Relaxed structures: Sr2RuSnO6

In Sr2RuSnO6, every Ru atom was replaced by Nb, Hf, Ta or Pb. Each began in the structure of Sr2RuSnO6, and the atoms and the lattice relaxed within its symmetry.

Sr2RuSnO6 (Fm-3m), spin-polarized, unstable to distortion according to a learned potential, relaxed in PBE (VASP):
{"group": "Fm-3m", "cell": {"a": 8.09}, "sites": [["O", "24e", 0, 0, 0.2531], ["Ru", "4b", 0, 0, 0.5], ["Sn", "4a", 0, 0, 0], ["Sr", "8c", 0.25, 0.25, 0.25]]}

Sr2RuSnO6 (Fm-3m), spin-polarized, unstable to distortion according to a learned potential, relaxed in r2SCAN (VASP):
{"group": "Fm-3m", "cell": {"a": 8.015}, "sites": [["O", "24e", 0, 0, 0.2526], ["Ru", "4b", 0, 0, 0.5], ["Sn", "4a", 0, 0, 0], ["Sr", "8c", 0.25, 0.25, 0.25]]}

Sr2NbSnO6 (Fm-3m), unstable to distortion according to a learned potential, relaxed in PBE (VASP):
{"group": "Fm-3m", "cell": {"a": 8.369}, "sites": [["Nb", "4b", 0, 0, 0.5], ["O", "24e", 0, 0, 0.2621], ["Sn", "4a", 0, 0, 0], ["Sr", "8c", 0.25, 0.25, 0.25]]}

Sr2NbSnO6 (Fm-3m), unstable to distortion according to a learned potential, relaxed in r2SCAN (VASP):
{"group": "Fm-3m", "cell": {"a": 8.126}, "sites": [["Nb", "4b", 0, 0, 0.5], ["O", "24e", 0, 0, 0.2505], ["Sn", "4a", 0, 0, 0], ["Sr", "8c", 0.25, 0.25, 0.25]]}

Sr2TaSnO6 (Fm-3m), unstable to distortion according to a learned potential, relaxed in r2SCAN (VASP):
{"group": "Fm-3m", "cell": {"a": 8.308}, "sites": [["O", "24e", 0, 0, 0.2617], ["Sn", "4a", 0, 0, 0], ["Sr", "8c", 0.25, 0.25, 0.25], ["Ta", "4b", 0, 0, 0.5]]}

Sr2PbSnO6 (Fm-3m), unstable to distortion according to a learned potential, relaxed in PBE (VASP):
{"group": "Fm-3m", "cell": {"a": 8.399}, "sites": [["O", "24e", 0, 0, 0.2446], ["Pb", "4b", 0, 0, 0.5], ["Sn", "4a", 0, 0, 0], ["Sr", "8c", 0.25, 0.25, 0.25]]}

Sr2PbSnO6 (Fm-3m), held on the lattice of Sr2RuSnO6, relaxed in PBE (VASP):
{"group": "Fm-3m", "cell": {"a": 8.09}, "sites": [["O", "24e", 0, 0, 0.2451], ["Pb", "4b", 0, 0, 0.5], ["Sn", "4a", 0, 0, 0], ["Sr", "8c", 0.25, 0.25, 0.25]]}

Sr2PbSnO6 (Fm-3m), held on the lattice of Sr2RuSnO6, relaxed in r2SCAN (VASP):
{"group": "Fm-3m", "cell": {"a": 8.015}, "sites": [["O", "24e", 0, 0, 0.2451], ["Pb", "4b", 0, 0, 0.5], ["Sn", "4a", 0, 0, 0], ["Sr", "8c", 0.25, 0.25, 0.25]]}
